Relaxed structures: Bi2Te2S

Sheets with different numbers of (0001) layers were taken from layered Bi2Te2S, stacked as in the bulk. Each sheet stands free in vacuum, and its atoms and in-plane lattice relaxed.

A sheet of Bi2Te2S (R-3m), 1 layer, relaxed in r2SCAN+D3(BJ) (VASP):
5
Lattice="4.244 0 0 -2.122 3.6754 0 0 0 20.0166" pbc="T T F"
Te 0 2.45 6.486
Bi 2.122 1.225 8.263
S 0 0 10.008
Bi 0 2.45 11.753
Te 2.122 1.225 13.531

A sheet of Bi2Te2S (R-3m), 2 layers, relaxed in r2SCAN+D3(BJ) (VASP):
10
Lattice="4.249 0 0 -2.1245 3.6798 0 0 0 29.8148" pbc="T T F"
Te 0 2.453 6.31
Bi 2.125 1.227 8.084
S 0 0 9.826
Bi 0 2.453 11.562
Te 2.125 1.227 13.34
Te 0 0 16.475
Bi 0 2.453 18.253
S 2.125 1.227 19.989
Bi 0 0 21.731
Te 0 2.453 23.505
